Computed properties of SrPtSnSiGe (P4mm)

This crystal was derived from SrNiSn2Ge (I4mm) by replacing Ni by Pt, then making a 1 + 1 superlattice of Sn and Si (001) planes (on the ordered crystal's own axes).

Method
r2SCAN: meta-GGA DFT (our DFT code), gave the structure
PBEsol: plane-wave DFT (our DFT code), relaxed for itself
PET-OMAD-S: machine-learned potential, relaxed for itself
HSEsol: hybrid DFT (our DFT code), relaxed for itself

Computing times, on virtual CPUs of a shared Intel Xeon server
Method | k-points | One run
r2SCAN (our DFT code) | 7×7×3 | 1.8 min on 1 CPU
r2SCAN (VASP) | 7×7×3 | not given
PBEsol (our DFT code) | 7×7×3 | 40 s on 1 CPU
revTPSS (VASP) | 7×7×3 | not given
HLE17 (VASP) | 7×7×3 | not given
HSEsol (our DFT code) | 7×7×3 | 1.7 min on 6 CPUs
HSE06 (our DFT code) | 7×7×3 | 95 s on 6 CPUs
PET-OMAD-S | n/a | 1.2 s on 1 CPU
One run is the wall time to compute the 10-atom cell from scratch, at fixed geometry with those k-points, plus any analysis of its bands, orbitals and charges, which differs between methods.

HSEsol tends to make a metal's bands too wide and its moments too large, so a GGA is often nearer to measurement. HSEsol is HSE06's screened hybrid on PBEsol in place of PBE. The density of states is a broadened average over interpolated bands, and can be 20% or more from the value at the Fermi level itself. The k-mesh alone can make changes of about 3% in the density of states, so its trend here is hardly resolved.

Structure
The crystal is tetragonal (P4mm). Its primitive cell in extended XYZ format, in Å:
10
Lattice="4.5324 0 0 0 4.5324 0 0 0 10.5342" pbc="T T T"
Pt 2.266 2.266 1.743
Pt 0 0 6.555
Ge 0 0 4.097
Ge 2.266 2.266 9.784
Sr 0 0 0.252
Sr 2.266 2.266 5.106
Si 2.266 0 2.715
Si 0 2.266 2.715
Sn 0 2.266 7.981
Sn 2.266 0 7.981

Properties
Property | Method and value
Formation energy (eV/atom) | r2SCAN gives −0.641, PBEsol gives −0.663, PET-OMAD-S gives −0.667
Volume per atom (Å³) | r2SCAN gives 21.64, PBEsol gives 21.23, PET-OMAD-S gives 21.18, HSEsol gives 20.95
Bulk modulus (GPa) | PBEsol gives 87, PET-OMAD-S gives 81
Density of states within 0.4 eV of E_F (states/eV per atom) | r2SCAN gives 0.28, PBEsol gives 0.30, HSEsol gives 0.24
Shear modulus (GPa) | PBEsol gives 37, PET-OMAD-S gives 33
Debye temperature from elasticity (K) | PBEsol gives 260, PET-OMAD-S gives 248

It has no band gap in r2SCAN. It has none in HSEsol or HSE06 either.

Stability
At 0 K, PBEsol finds no imaginary vibration at the zone centre.